Bi2RuFeO6 (Cm)

The starting structure is that of BiFeO3 (R3m), with half of the Fe replaced by Ru in one ordered arrangement.

Method
PBE: plane-wave DFT (VASP), gave the structure
MACE-MPA-0: machine-learned potential, relaxed for itself
revTPSS: meta-GGA DFT (VASP), at the PBE geometry

Computing times, on virtual CPUs of a shared server
Method | k-points | One run
PBE (VASP) | 7×7×4 | 4.3 min on 8 CPUs
revTPSS (VASP) | 7×7×4 | 9 min on 6 CPUs
HSE06 (VASP) | 4×4×2 | 30 min on 16 CPUs
MACE-MPA-0 | n/a | under 1 s on 1 CPU
One run is the wall time to compute the 10-atom cell from scratch, at fixed geometry with those k-points, plus any analysis of its bands, orbitals and charges, which differs between methods.

A machine-learned potential finds that this structure, once disturbed, distorts and gains at least 57 meV per atom. The density of states is a broadened average over interpolated bands, and can be 20% or more from the value at the Fermi level itself. The spins were started parallel, and another order may lie lower.

Properties
Property | PBE | MACE-MPA-0 | revTPSS
Formation energy (eV/atom) | −1.006 | n/a | n/a
Spin moment per atom (μB) | 0.58 | n/a | 0.58
Volume per atom (Å³) | 13.55 | 13.57 | n/a
Density of states at E_F (states/eV per atom) | 0.53 | n/a | 0.44

It has no band gap in PBE, and the states at the Fermi level are mainly Fe d and Ru d.

Stability
At 0 K, MACE-MPA-0 finds it unstable, with imaginary vibration at the zone centre (down to 42i cm⁻¹).

Structure
The crystal is monoclinic (Cm). Its primitive cell in fractional coordinates:
a, b, c = 4.031, 4.031, 8.348 Å; α, β, γ = 91.82°, 91.82°, 88.57°
O 0.0961 0.5722 0.4445
O 0.5722 0.0961 0.4445
O 0.0871 0.0871 0.2204
O 0.0845 0.559 0.9593
O 0.559 0.0845 0.9593
O 0.0915 0.0915 0.7114
Fe 0.0431 0.0431 0.9839
Ru 0.0685 0.0685 0.47
Bi 0.4758 0.4758 0.2549
Bi 0.4678 0.4678 0.779